Relaxed structures: EuCrO3

The outermost plane of O on both faces of a (001) film of EuCrO3 was replaced by S or Se. The film has 30 atoms in its cell. They relaxed, at the in-plane lattice that an earlier step gave it.

A (001) film of EuCrO3, about 8 Å thick, spin-polarized, not the ground state, relaxed in PBEsol:
30
Lattice="5.3844 0 0 0 7.5871 0 0 0 20.6267" pbc="T T F"
O 0.989 0.101 6.694
O 0.989 3.693 6.694
O 2.988 1.897 7.371
Cr 2.479 0.099 7.646
Cr 2.479 3.695 7.646
Eu 0.048 5.69 7.55
O 2.526 5.69 7.623
Eu 5.314 1.897 7.796
O 4.25 3.943 8.692
O 4.25 7.438 8.692
O 1.597 0.327 9.254
O 1.597 3.467 9.254
Eu 2.753 5.69 9.998
O 0.378 5.69 10.165
Cr 0 0 10.313
Cr 0 3.794 10.313
O 5.006 1.897 10.462
Eu 2.631 1.897 10.629
O 3.787 4.12 11.373
O 3.787 7.26 11.373
O 1.134 0.149 11.935
O 1.134 3.645 11.935
Eu 0.07 5.69 12.83
O 2.858 1.897 13.004
Cr 2.905 3.892 12.98
Cr 2.905 7.488 12.98
Eu 5.336 1.897 13.077
O 2.396 5.69 13.255
O 4.395 3.894 13.933
O 4.395 7.486 13.933

A (001) film of EuCrO3, about 8 Å thick, spin-polarized, not the ground state, relaxed in r2SCAN:
30
Lattice="5.3844 0 0 0 7.5871 0 0 0 20.6267" pbc="T T F"
O 0.946 0.085 6.668
O 0.946 3.708 6.668
O 2.994 1.897 7.314
Cr 2.491 0.089 7.609
Cr 2.491 3.704 7.609
Eu 0.033 5.69 7.55
O 2.531 5.69 7.622
Eu 5.332 1.897 7.74
O 4.254 3.914 8.668
O 4.254 7.466 8.668
O 1.61 0.328 9.235
O 1.61 3.466 9.235
Eu 2.724 5.69 10.031
O 0.364 5.69 10.135
Cr 0 0 10.313
Cr 0 3.794 10.313
O 5.02 1.897 10.492
Eu 2.661 1.897 10.595
O 3.775 4.121 11.392
O 3.775 7.26 11.392
O 1.13 0.121 11.959
O 1.13 3.673 11.959
Eu 0.053 5.69 12.886
O 2.853 1.897 13.004
Cr 2.894 3.883 13.018
Cr 2.894 7.498 13.018
Eu 5.352 1.897 13.077
O 2.391 5.69 13.313
O 4.438 3.879 13.959
O 4.438 7.502 13.959

A (001) film of EuCrO3, about 8 Å thick, with S for the outermost O, spin-polarized, relaxed in PBEsol:
30
Lattice="5.3844 0 0 0 7.5871 0 0 0 20.2386" pbc="T T F"
S 1.072 0.179 5.821
S 1.072 3.615 5.821
Cr 2.559 0.081 7.44
O 3.056 1.897 7.369
Cr 2.559 3.712 7.44
Eu 0.052 5.69 7.381
O 2.474 5.69 7.539
Eu 5.329 1.897 7.699
O 4.261 3.996 8.527
O 4.261 7.385 8.527
O 1.547 0.308 8.983
O 1.547 3.486 8.983
Eu 2.751 5.69 9.878
O 0.385 5.69 10.042
Cr 0 0 10.119
Cr 0 3.794 10.119
O 4.999 1.897 10.196
Eu 2.633 1.897 10.361
O 3.837 4.101 11.255
O 3.837 7.28 11.255
O 1.124 0.202 11.712
O 1.124 3.591 11.712
Eu 0.055 5.69 12.539
O 2.91 1.897 12.7
Cr 2.825 3.875 12.798
Cr 2.825 7.506 12.798
Eu 5.333 1.897 12.858
O 2.328 5.69 12.87
S 4.312 3.972 14.417
S 4.312 7.408 14.417

A (001) film of EuCrO3, about 8 Å thick, with S for the outermost O, spin-polarized, relaxed in r2SCAN:
30
Lattice="5.3844 0 0 0 7.5871 0 0 0 20.2386" pbc="T T F"
S 1.002 0.168 5.767
S 1.002 3.626 5.767
O 3.086 1.897 7.298
Cr 2.574 0.075 7.385
Cr 2.574 3.718 7.385
Eu 0.041 5.69 7.398
O 2.477 5.69 7.513
Eu 5.324 1.897 7.673
O 4.253 3.984 8.509
O 4.253 7.397 8.509
O 1.557 0.307 8.952
O 1.557 3.487 8.952
Eu 2.738 5.69 9.889
O 0.385 5.69 10.032
Cr 0 0 10.119
Cr 0 3.794 10.119
O 4.999 1.897 10.207
Eu 2.646 1.897 10.35
O 3.827 4.101 11.286
O 3.827 7.28 11.286
O 1.131 0.191 11.729
O 1.131 3.603 11.729
Eu 0.06 5.69 12.565
O 2.907 1.897 12.726
Eu 5.344 1.897 12.841
Cr 2.811 3.869 12.854
O 2.298 5.69 12.941
Cr 2.811 7.512 12.854
S 4.383 3.961 14.472
S 4.383 7.42 14.472

A (001) film of EuCrO3, about 8 Å thick, with Se for the outermost O, spin-polarized, relaxed in PBEsol:
30
Lattice="5.3844 0 0 0 7.5871 0 0 0 20.2386" pbc="T T F"
Se 1.106 0.229 5.622
Se 1.106 3.565 5.622
Cr 2.586 0.079 7.438
O 3.067 1.897 7.392
Cr 2.586 3.714 7.438
Eu 0.066 5.69 7.39
O 2.455 5.69 7.538
Eu 5.337 1.897 7.726
O 4.263 4.006 8.524
O 4.263 7.374 8.524
O 1.539 0.304 8.967
O 1.539 3.489 8.967
Eu 2.755 5.69 9.882
O 0.389 5.69 10.048
Cr 0 0 10.119
Cr 0 3.794 10.119
O 4.995 1.897 10.19
Eu 2.629 1.897 10.356
O 3.846 4.098 11.271
O 3.846 7.283 11.271
O 1.121 0.213 11.714
O 1.121 3.581 11.714
Eu 0.047 5.69 12.513
O 2.929 1.897 12.701
Eu 5.318 1.897 12.848
Cr 2.798 3.873 12.8
O 2.317 5.69 12.846
Cr 2.798 7.508 12.8
Se 4.279 4.022 14.616
Se 4.279 7.359 14.616

A (001) film of EuCrO3, about 8 Å thick, with Se for the outermost O, spin-polarized, relaxed in r2SCAN:
30
Lattice="5.3844 0 0 0 7.5871 0 0 0 20.2386" pbc="T T F"
Se 1.049 0.259 5.546
Se 1.049 3.535 5.546
O 3.107 1.897 7.348
Cr 2.604 0.076 7.383
Cr 2.604 3.718 7.383
Eu 0.068 5.69 7.395
O 2.435 5.69 7.499
Eu 5.342 1.897 7.72
O 4.252 4.015 8.51
O 4.252 7.366 8.51
O 1.545 0.301 8.934
O 1.545 3.493 8.934
Eu 2.749 5.69 9.886
Cr 0 0 10.119
Cr 0 3.794 10.119
O 0.394 5.69 10.053
O 4.99 1.897 10.185
Eu 2.636 1.897 10.353
O 3.84 4.094 11.304
O 3.84 7.286 11.304
O 1.132 0.221 11.729
O 1.132 3.572 11.729
Eu 0.043 5.69 12.519
O 2.949 1.897 12.74
Eu 5.316 1.897 12.843
Cr 2.78 3.869 12.855
O 2.277 5.69 12.89
Cr 2.78 7.511 12.855
Se 4.335 4.053 14.693
Se 4.335 7.328 14.693
